Relaxed structures: Sn4GeTe5

Shear strain was applied to Sn4GeTe5 between [100] and [001]. The strain is the decrease of the right angle between them, in hundredths of a radian. Indices refer to the conventional cell of the ordered crystal (I4). On the cubic axes of the simpler crystal in which Ge and Sn aren't told apart, [001] is of the type <100> and [100] is of the type <310>. Only the atoms relaxed in the strained cells.

Sn4GeTe5 (I4), relaxed in LDA (VASP):
{"group": "I4", "cell": {"a": 9.764, "c": 6.202}, "sites": [["Ge", "2a", 0, 0, 0.4853], ["Sn", "8c", 0.0966, 0.301, 0.0066], ["Te", "2a", 0, 0, 0.0251], ["Te", "8c", 0.0982, 0.2895, 0.5156]]}

Sn4GeTe5 (I4), relaxed in HISS (our DFT code):
{"group": "I4", "cell": {"a": 9.932, "c": 6.358}, "sites": [["Ge", "2a", 0, 0, 0.4766], ["Sn", "8c", 0.0986, 0.3007, 0.9936], ["Te", "2a", 0, 0, 0.0452], ["Te", "8c", 0.0982, 0.2909, 0.5257]]}

Sn4GeTe5 (I4), +1.12% shear strain between [100] and [001], relaxed in r2SCAN (our DFT code):
10
Lattice="-4.9989 -3.217 4.9811 4.9634 -3.1609 -4.9811 4.9989 3.217 4.9811" pbc="T T T"
Sn 3.908 -3.184 -1.974
Te 0.014 -6.128 -0.014
Te 2.979 -3.02 0.955
Sn 2.95 0.012 1.007
Te 6.027 0.185 2.022
Te -0.924 -3.075 2.859
Sn 1.928 -3.187 4.033
Te 2.165 0.134 3.992
Ge 4.854 -0.119 5.042
Sn 0.901 0.02 6.984

Sn4GeTe5 (I4), +1.12% shear strain between [100] and [001], relaxed in PBEsol (our DFT code):
10
Lattice="-4.9304 -3.1514 4.9129 4.8955 -3.0964 -4.9129 4.9304 3.1514 4.9129" pbc="T T T"
Sn 3.926 -3.072 -1.954
Te -0.019 -6.072 0
Sn 2.947 0.054 0.948
Te 2.848 -2.999 0.966
Te 5.895 0.141 2.069
Te -0.963 -3.027 2.84
Te 2.093 0.114 3.95
Sn 1.924 -3.085 3.965
Ge 4.882 -0.083 4.913
Sn 0.929 0.04 6.867

Sn4GeTe5 (I4), +1.12% shear strain between [100] and [001], relaxed in HSE06 (our DFT code):
10
Lattice="-4.9877 -3.2043 4.97 4.9523 -3.1483 -4.97 4.9877 3.2043 4.97" pbc="T T T"
Sn 3.9 -3.168 -1.967
Te 0.014 -6.106 -0.015
Te 2.967 -3.014 0.954
Sn 2.942 0.018 1.006
Te 6.015 0.178 2.021
Te -0.924 -3.068 2.848
Sn 1.92 -3.172 4.025
Te 2.163 0.128 3.98
Ge 4.852 -0.109 5.028
Sn 0.898 0.024 6.97

Sn4GeTe5 (I4), +1.12% shear strain between [100] and [001], relaxed in HISS (our DFT code):
10
Lattice="-4.9841 -3.207 4.9665 4.9488 -3.151 -4.9665 4.9841 3.207 4.9665" pbc="T T T"
Sn 3.874 -3.182 -1.965
Te 0.026 -6.096 -0.02
Te 2.994 -3.004 0.943
Sn 2.921 0.003 1.024
Te 6.03 0.188 1.992
Te -0.907 -3.065 2.837
Sn 1.91 -3.188 4.025
Te 2.177 0.134 3.974
Ge 4.822 -0.11 5.044
Sn 0.883 0.016 6.977

Sn4GeTe5 (I4), +2.25% shear strain between [100] and [001], relaxed in r2SCAN (our DFT code):
10
Lattice="-5.0168 -3.2454 4.9811 4.9455 -3.1325 -4.9811 5.0168 3.2454 4.9811" pbc="T T T"
Sn 3.884 -3.165 -1.976
Te -0.015 -6.127 -0.012
Te 2.969 -2.998 0.962
Sn 2.945 0.031 0.998
Te 6.031 0.221 2.03
Te -0.935 -3.078 2.866
Sn 1.905 -3.181 4.03
Te 2.169 0.149 3.995
Ge 4.846 -0.093 5.032
Sn 0.899 0.021 6.982

Sn4GeTe5 (I4), +2.25% shear strain between [100] and [001], relaxed in PBEsol (our DFT code):
10
Lattice="-4.9481 -3.1791 4.9129 4.8778 -3.0686 -4.9129 4.9481 3.1791 4.9129" pbc="T T T"
Sn 3.898 -3.052 -1.953
Te -0.044 -6.071 0
Sn 2.941 0.074 0.948
Te 2.842 -2.98 0.966
Te 5.905 0.176 2.067
Te -0.97 -3.034 2.84
Te 2.103 0.126 3.949
Sn 1.901 -3.077 3.966
Ge 4.866 -0.056 4.914
Sn 0.92 0.046 6.868

Sn4GeTe5 (I4), +2.25% shear strain between [100] and [001], relaxed in HSE06 (our DFT code):
10
Lattice="-5.0056 -3.2325 4.97 4.9345 -3.1201 -4.97 5.0056 3.2325 4.97" pbc="T T T"
Sn 3.877 -3.148 -1.968
Te -0.015 -6.105 -0.014
Te 2.956 -2.993 0.958
Sn 2.938 0.035 0.999
Te 6.018 0.214 2.028
Te -0.936 -3.071 2.853
Sn 1.897 -3.166 4.023
Te 2.167 0.144 3.981
Ge 4.844 -0.082 5.02
Sn 0.896 0.024 6.968

Sn4GeTe5 (I4), +2.25% shear strain between [100] and [001], relaxed in HISS (our DFT code):
10
Lattice="-5.002 -3.2353 4.9665 4.9309 -3.1228 -4.9665 5.002 3.2353 4.9665" pbc="T T T"
Sn 3.853 -3.165 -1.967
Te -0.003 -6.096 -0.017
Te 2.981 -2.982 0.95
Sn 2.917 0.021 1.015
Te 6.032 0.226 2.003
Te -0.92 -3.067 2.844
Sn 1.887 -3.182 4.021
Te 2.18 0.151 3.976
Ge 4.818 -0.084 5.034
Sn 0.881 0.014 6.974

Sn4GeTe5 (I4), +3.38% shear strain between [100] and [001], relaxed in r2SCAN (our DFT code):
10
Lattice="-5.0346 -3.2737 4.9811 4.9276 -3.1042 -4.9811 5.0346 3.2737 4.9811" pbc="T T T"
Sn 3.863 -3.146 -1.978
Te -0.044 -6.127 -0.009
Te 2.955 -2.976 0.965
Sn 2.943 0.051 0.992
Te 6.035 0.257 2.036
Te -0.949 -3.083 2.871
Sn 1.884 -3.174 4.026
Te 2.172 0.164 3.998
Ge 4.84 -0.066 5.025
Sn 0.896 0.023 6.979

Sn4GeTe5 (I4), +3.38% shear strain between [100] and [001], relaxed in PBEsol (our DFT code):
10
Lattice="-4.9657 -3.2069 4.9129 4.8602 -3.0408 -4.9129 4.9657 3.2069 4.9129" pbc="T T T"
Sn 3.871 -3.033 -1.953
Te -0.071 -6.07 0
Sn 2.936 0.092 0.947
Te 2.835 -2.96 0.967
Te 5.913 0.212 2.066
Te -0.979 -3.04 2.84
Te 2.111 0.14 3.949
Sn 1.879 -3.07 3.966
Ge 4.851 -0.029 4.914
Sn 0.912 0.049 6.868

Sn4GeTe5 (I4), +3.38% shear strain between [100] and [001], relaxed in LDA (VASP):
10
Lattice="-4.9345 -3.1835 4.8821 4.8296 -3.0187 -4.8821 4.9345 3.1835 4.8821" pbc="T T T"
Sn 3.862 -3 -1.943
Te -0.08 -6.044 0
Sn 2.925 0.097 0.941
Te 2.801 -2.951 0.96
Te 5.864 0.201 2.054
Te -0.986 -3.023 2.826
Sn 1.877 -3.037 3.94
Te 2.08 0.133 3.924
Ge 4.842 -0.012 4.882
Sn 0.92 0.056 6.826

Sn4GeTe5 (I4), +3.38% shear strain between [100] and [001], relaxed in HSE06 (our DFT code):
10
Lattice="-5.0235 -3.2607 4.97 4.9166 -3.0919 -4.97 5.0235 3.2607 4.97" pbc="T T T"
Sn 3.855 -3.129 -1.97
Te -0.044 -6.104 -0.012
Te 2.944 -2.972 0.961
Sn 2.934 0.052 0.994
Te 6.023 0.251 2.031
Te -0.948 -3.076 2.858
Sn 1.876 -3.159 4.021
Te 2.17 0.159 3.984
Ge 4.837 -0.055 5.016
Sn 0.893 0.026 6.966

Sn4GeTe5 (I4), +3.38% shear strain between [100] and [001], relaxed in HISS (our DFT code):
10
Lattice="-5.0198 -3.2635 4.9665 4.9131 -3.0945 -4.9665 5.0198 3.2635 4.9665" pbc="T T T"
Sn 3.832 -3.147 -1.968
Te -0.033 -6.094 -0.016
Te 2.968 -2.962 0.952
Sn 2.913 0.036 1.011
Te 6.036 0.264 2.005
Te -0.934 -3.071 2.847
Sn 1.865 -3.175 4.02
Te 2.183 0.168 3.978
Ge 4.814 -0.056 5.031
Sn 0.879 0.016 6.973
